Relaxed structures: InVO4

In InVO4, every In atom was replaced by Al, Ga or Lu. Each began in the structure of InVO4, and the atoms and the lattice relaxed within its symmetry.

InVO4 (P2/c), relaxed in WC (SIESTA):
{"group": "P2/c", "cell": {"a": 4.768, "b": 5.636, "c": 4.956, "beta": 92.58}, "sites": [["In", "2e", 0, 0.2061, 0.75], ["O", "4g", 0.2521, 0.1206, 0.1127], ["O", "4g", 0.2902, 0.4079, 0.5421], ["V", "2f", 0.5, 0.3188, 0.25]]}

AlVO4 (P2/c), relaxed in WC (SIESTA):
{"group": "P2/c", "cell": {"a": 4.349, "b": 5.363, "c": 4.713, "beta": 90.09}, "sites": [["Al", "2e", 0, 0.1627, 0.75], ["O", "4g", 0.2336, 0.1193, 0.0887], ["O", "4g", 0.2718, 0.3832, 0.5734], ["V", "2f", 0.5, 0.325, 0.25]]}

GaVO4 (P2/c), relaxed in PBEsol (our DFT code):
{"group": "P2/c", "cell": {"a": 4.439, "b": 5.466, "c": 4.757, "beta": 90.47}, "sites": [["Ga", "2e", 0, 0.177, 0.75], ["O", "4g", 0.239, 0.1221, 0.0951], ["O", "4g", 0.2783, 0.3895, 0.567], ["V", "2f", 0.5, 0.3221, 0.25]]}

GaVO4 (P2/c), relaxed in r2SCAN (our DFT code):
{"group": "P2/c", "cell": {"a": 4.438, "b": 5.469, "c": 4.756, "beta": 90.44}, "sites": [["Ga", "2e", 0, 0.1769, 0.75], ["O", "4g", 0.239, 0.1221, 0.094], ["O", "4g", 0.2776, 0.3883, 0.5665], ["V", "2f", 0.5, 0.3207, 0.25]]}

GaVO4 (P2/c), relaxed in WC (SIESTA):
{"group": "P2/c", "cell": {"a": 4.452, "b": 5.491, "c": 4.779, "beta": 90.6}, "sites": [["Ga", "2e", 0, 0.1792, 0.75], ["O", "4g", 0.2403, 0.1207, 0.0951], ["O", "4g", 0.2783, 0.3918, 0.5657], ["V", "2f", 0.5, 0.322, 0.25]]}

LuVO4 (P2/c), relaxed in WC (SIESTA):
{"group": "P2/c", "cell": {"a": 4.875, "b": 5.273, "c": 5.107, "beta": 97.27}, "sites": [["Lu", "2e", 0, 0.2478, 0.75], ["O", "4g", 0.2562, 0.0924, 0.1107], ["O", "4g", 0.2671, 0.4314, 0.4837], ["V", "2f", 0.5, 0.305, 0.25]]}

GaVO4 (P2/c), held on the lattice of InVO4, relaxed in PBEsol (our DFT code):
{"group": "P2/c", "cell": {"a": 4.734, "b": 5.632, "c": 4.931, "beta": 92.09}, "sites": [["Ga", "2e", 0, 0.2074, 0.75], ["O", "4g", 0.2413, 0.1377, 0.0875], ["O", "4g", 0.2871, 0.3855, 0.5597], ["V", "2f", 0.5, 0.3191, 0.25]]}

GaVO4 (P2/c), held on the lattice of InVO4, relaxed in r2SCAN (our DFT code):
{"group": "P2/c", "cell": {"a": 4.737, "b": 5.632, "c": 4.942, "beta": 92.14}, "sites": [["Ga", "2e", 0, 0.2154, 0.75], ["O", "4g", 0.2432, 0.1391, 0.0842], ["O", "4g", 0.2848, 0.3855, 0.5584], ["V", "2f", 0.5, 0.317, 0.25]]}

GaVO4 (P2/c), held on the lattice of InVO4, relaxed in WC (SIESTA):
{"group": "P2/c", "cell": {"a": 4.768, "b": 5.637, "c": 4.955, "beta": 92.57}, "sites": [["Ga", "2e", 0, 0.2101, 0.75], ["O", "4g", 0.2419, 0.1356, 0.0882], ["O", "4g", 0.2883, 0.388, 0.5582], ["V", "2f", 0.5, 0.3192, 0.25]]}
